Relaxed structures: TaNbSi2C4

In TaNbSi2C4, one Si atom in 8 (site 1 of 2) was replaced by Ga or In. All runs used one cell of 32 atoms, in which the atoms and the lattice relaxed.

TaNbSi2C4 (P3m1), relaxed in PBEsol (Quantum ESPRESSO):
{"group": "P3m1", "cell": {"a": 3.202, "c": 10.965}, "sites": [["C", "1a", 0, 0, 0.0128], ["C", "1a", 0, 0, 0.514], ["C", "1b", "1/3", "2/3", 0.2363], ["C", "1c", "2/3", "1/3", 0.7371], ["Nb", "1a", 0, 0, 0.3145], ["Si", "1b", "1/3", "2/3", 0.0592], ["Si", "1c", "2/3", "1/3", 0.5587], ["Ta", "1a", 0, 0, 0.8153]]}

Ga substituting for Si (site 1 of 2) in TaNbSi2C4 (P3m1), 1 in 8, relaxed in PBEsol (Quantum ESPRESSO):
{"group": "P3m1", "cell": {"a": 6.458, "c": 10.898}, "sites": [["C", "1a", 0, 0, 0.7496], ["C", "1b", "1/3", "2/3", 0.4849], ["C", "1b", "1/3", "2/3", 0.9884], ["C", "1c", "2/3", "1/3", 0.2622], ["C", "3d", 0.001, 0.5005, 0.7644], ["C", "3d", 0.1669, 0.3337, 0.2607], ["C", "3d", 0.3336, 0.1668, 0.4843], ["C", "3d", 0.3495, 0.1747, 0.9924], ["Ga", "1a", 0, 0, 0.9432], ["Nb", "1b", "1/3", "2/3", 0.6873], ["Nb", "3d", 0.3371, 0.1686, 0.6852], ["Si", "1c", "2/3", "1/3", 0.4411], ["Si", "3d", 0.1669, 0.3337, 0.4402], ["Si", "3d", 0.5012, 0.0025, 0.9427], ["Ta", "1b", "1/3", "2/3", 0.1852], ["Ta", "3d", 0.3352, 0.1676, 0.1854]]}

In substituting for Si (site 1 of 2) in TaNbSi2C4 (P3m1), 1 in 8, relaxed in PBEsol (Quantum ESPRESSO):
{"group": "P3m1", "cell": {"a": 6.498, "c": 10.935}, "sites": [["C", "1a", 0, 0, 0.7316], ["C", "1b", "1/3", "2/3", 0.4846], ["C", "1b", "1/3", "2/3", 0.9915], ["C", "1c", "2/3", "1/3", 0.2634], ["C", "3d", 0.0018, 0.5009, 0.7664], ["C", "3d", 0.1673, 0.3346, 0.2605], ["C", "3d", 0.3337, 0.1668, 0.4817], ["C", "3d", 0.3645, 0.1823, 0.9987], ["In", "1a", 0, 0, 0.9359], ["Nb", "1b", "1/3", "2/3", 0.6892], ["Nb", "3d", 0.3451, 0.1726, 0.6819], ["Si", "1c", "2/3", "1/3", 0.4425], ["Si", "3d", 0.1673, 0.3346, 0.4395], ["Si", "3d", 0.5016, 0.0032, 0.9438], ["Ta", "1b", "1/3", "2/3", 0.1867], ["Ta", "3d", 0.3366, 0.1683, 0.1884]]}
